Relaxed structures: CrMnFeGa

In CrMnFeGa, one Mn atom in 8 was replaced by Cu, Cd or W. All runs used one cell of 32 atoms, in which the atoms and the lattice relaxed.

Cu substituting for Mn in CrMnFeGa (F-43m), 1 in 8, relaxed in PBEsol:
{"group": "F-43m", "cell": {"a": 11.253}, "sites": [["Cr", "16e", 0.1204, 0.1204, 0.6204], ["Cr", "16e", 0.1249, 0.1249, 0.1249], ["Cu", "4d", 0.25, 0.25, 0.75], ["Fe", "4a", 0, 0, 0], ["Fe", "4b", 0, 0, 0.5], ["Fe", "24g", 0.0002, 0.25, 0.75], ["Ga", "16e", 0.1258, 0.1258, 0.3742], ["Ga", "16e", 0.1262, 0.1262, 0.8738], ["Mn", "4c", 0.25, 0.25, 0.25], ["Mn", "24f", 0, 0, 0.2495]]}

Cd substituting for Mn in CrMnFeGa (F-43m), 1 in 8, spin-polarized, relaxed in PBEsol:
{"group": "F-43m", "cell": {"a": 11.334}, "sites": [["Cd", "4d", 0.25, 0.25, 0.75], ["Cr", "16e", 0.1167, 0.1167, 0.6167], ["Cr", "16e", 0.1264, 0.1264, 0.1264], ["Fe", "4a", 0, 0, 0], ["Fe", "4b", 0, 0, 0.5], ["Fe", "24g", 0.0011, 0.25, 0.25], ["Ga", "16e", 0.1209, 0.1209, 0.8791], ["Ga", "16e", 0.1263, 0.1263, 0.3737], ["Mn", "4c", 0.25, 0.25, 0.25], ["Mn", "24f", 0, 0, 0.2507]]}

W substituting for Mn in CrMnFeGa (F-43m), 1 in 8, relaxed in PBEsol:
{"group": "F-43m", "cell": {"a": 11.309}, "sites": [["Cr", "16e", 0.1217, 0.1217, 0.6217], ["Cr", "16e", 0.1263, 0.1263, 0.1263], ["Fe", "4a", 0, 0, 0], ["Fe", "4b", 0, 0, 0.5], ["Fe", "24g", 0.001, 0.25, 0.25], ["Ga", "16e", 0.1206, 0.1206, 0.8794], ["Ga", "16e", 0.1252, 0.1252, 0.3748], ["Mn", "4c", 0.25, 0.25, 0.25], ["Mn", "24f", 0, 0, 0.2508], ["W", "4d", 0.25, 0.25, 0.75]]}
